Relaxed structures: BaZrF6

In BaZrF6, every Zr atom was replaced by Ti or Sn. Each began in the structure of BaZrF6, and the atoms and the lattice relaxed within its symmetry.

BaZrF6 (Cmme), relaxed in r2SCAN+D3(BJ) (our DFT code):
{"group": "Cmme", "cell": {"a": 7.595, "b": 11.562, "c": 5.398}, "sites": [["Ba", "4g", 0, 0.25, 0.4339], ["F", "8m", 0, 0.0633, 0.1645], ["F", "16o", 0.192, 0.1275, 0.7526], ["Zr", "4a", 0.25, 0, 0]]}

BaZrF6 (Cmme), relaxed in SCAN+rVV10 (VASP):
{"group": "Cmme", "cell": {"a": 7.546, "b": 11.656, "c": 5.297}, "sites": [["Ba", "4g", 0, 0.25, 0.5734], ["F", "8m", 0, 0.0592, 0.8261], ["F", "16o", 0.1914, 0.1292, 0.2462], ["Zr", "4a", 0.25, 0, 0]]}

BaTiF6 (Cmme), unstable to distortion according to a learned potential, relaxed in PBEsol (our DFT code):
{"group": "Cmme", "cell": {"a": 7.427, "b": 10.973, "c": 5.364}, "sites": [["Ba", "4g", 0, 0.25, 0.5599], ["F", "8m", 0, 0.069, 0.8499], ["F", "16o", 0.1932, 0.12, 0.2387], ["Ti", "4a", 0.25, 0, 0]]}

BaTiF6 (Cmme), unstable to distortion according to a learned potential, relaxed in r2SCAN (our DFT code):
{"group": "Cmme", "cell": {"a": 7.435, "b": 11.081, "c": 5.37}, "sites": [["Ba", "4g", 0, 0.25, 0.4369], ["F", "8m", 0, 0.0672, 0.1522], ["F", "16o", 0.1929, 0.1198, 0.7631], ["Ti", "4a", 0.25, 0, 0]]}

BaTiF6 (Cmme), unstable to distortion according to a learned potential, relaxed in r2SCAN+D3(BJ) (our DFT code):
{"group": "Cmme", "cell": {"a": 7.403, "b": 11.089, "c": 5.334}, "sites": [["Ba", "4g", 0, 0.25, 0.5648], ["F", "8m", 0, 0.066, 0.8453], ["F", "16o", 0.1926, 0.1203, 0.237], ["Ti", "4a", 0.25, 0, 0]]}

BaTiF6 (Cmme), unstable to distortion according to a learned potential, relaxed in SCAN+rVV10 (VASP):
{"group": "Cmme", "cell": {"a": 7.353, "b": 11.144, "c": 5.28}, "sites": [["Ba", "4g", 0, 0.25, 0.432], ["F", "8m", 0, 0.0636, 0.1592], ["F", "16o", 0.1924, 0.1216, 0.7625], ["Ti", "4a", 0.25, 0, 0]]}

BaSnF6 (Cmme), unstable to distortion according to a learned potential, relaxed in HSE06 (our DFT code):
{"group": "Cmme", "cell": {"a": 7.682, "b": 11.249, "c": 5.509}, "sites": [["Ba", "4g", 0, 0.25, 0.4443], ["F", "8m", 0, 0.071, 0.1498], ["F", "16o", 0.1956, 0.1233, 0.7538], ["Sn", "4a", 0.25, 0, 0]]}

BaSnF6 (Cmme), unstable to distortion according to a learned potential, relaxed in PBEsol (our DFT code):
{"group": "Cmme", "cell": {"a": 7.638, "b": 11.241, "c": 5.461}, "sites": [["Ba", "4g", 0, 0.25, 0.5565], ["F", "8m", 0, 0.0699, 0.8455], ["F", "16o", 0.1956, 0.1255, 0.2486], ["Sn", "4a", 0.25, 0, 0]]}

BaSnF6 (Cmme), unstable to distortion according to a learned potential, relaxed in r2SCAN (our DFT code):
{"group": "Cmme", "cell": {"a": 7.617, "b": 11.358, "c": 5.438}, "sites": [["Ba", "4g", 0, 0.25, 0.5612], ["F", "8m", 0, 0.0664, 0.8414], ["F", "16o", 0.195, 0.1252, 0.245], ["Sn", "4a", 0.25, 0, 0]]}

BaSnF6 (Cmme), unstable to distortion according to a learned potential, relaxed in r2SCAN+D3(BJ) (our DFT code):
{"group": "Cmme", "cell": {"a": 7.584, "b": 11.396, "c": 5.383}, "sites": [["Ba", "4g", 0, 0.25, 0.4358], ["F", "8m", 0, 0.064, 0.1639], ["F", "16o", 0.1947, 0.1261, 0.7557], ["Sn", "4a", 0.25, 0, 0]]}

BaSnF6 (Cmme), unstable to distortion according to a learned potential, relaxed in SCAN+rVV10 (VASP):
{"group": "Cmme", "cell": {"a": 7.556, "b": 11.417, "c": 5.336}, "sites": [["Ba", "4g", 0, 0.25, 0.4343], ["F", "8m", 0, 0.0622, 0.1684], ["F", "16o", 0.1945, 0.1274, 0.7554], ["Sn", "4a", 0.25, 0, 0]]}

BaTiF6 (Cmme), held on the lattice of BaZrF6, relaxed in HSE06 (our DFT code):
{"group": "Cmme", "cell": {"a": 7.67, "b": 11.381, "c": 5.553}, "sites": [["Ba", "4g", 0, 0.25, 0.4332], ["F", "8m", 0, 0.0706, 0.1448], ["F", "16o", 0.1941, 0.1147, 0.7687], ["Ti", "4a", 0.25, 0, 0]]}

BaTiF6 (Cmme), held on the lattice of BaZrF6, relaxed in PBEsol (our DFT code):
{"group": "Cmme", "cell": {"a": 7.608, "b": 11.346, "c": 5.492}, "sites": [["Ba", "4g", 0, 0.25, 0.5636], ["F", "8m", 0, 0.0701, 0.8534], ["F", "16o", 0.1942, 0.1163, 0.235], ["Ti", "4a", 0.25, 0, 0]]}

BaTiF6 (Cmme), held on the lattice of BaZrF6, relaxed in r2SCAN (our DFT code):
{"group": "Cmme", "cell": {"a": 7.627, "b": 11.511, "c": 5.466}, "sites": [["Ba", "4g", 0, 0.25, 0.5667], ["F", "8m", 0, 0.0681, 0.8509], ["F", "16o", 0.1939, 0.1157, 0.234], ["Ti", "4a", 0.25, 0, 0]]}

BaTiF6 (Cmme), held on the lattice of BaZrF6, relaxed in r2SCAN+D3(BJ) (our DFT code):
{"group": "Cmme", "cell": {"a": 7.595, "b": 11.563, "c": 5.397}, "sites": [["Ba", "4g", 0, 0.25, 0.4323], ["F", "8m", 0, 0.0667, 0.1524], ["F", "16o", 0.1936, 0.1161, 0.7649], ["Ti", "4a", 0.25, 0, 0]]}

BaTiF6 (Cmme), held on the lattice of BaZrF6, relaxed in SCAN+rVV10 (VASP):
{"group": "Cmme", "cell": {"a": 7.546, "b": 11.653, "c": 5.297}, "sites": [["Ba", "4g", 0, 0.25, 0.4294], ["F", "8m", 0, 0.0643, 0.1576], ["F", "16o", 0.1934, 0.1172, 0.7629], ["Ti", "4a", 0.25, 0, 0]]}
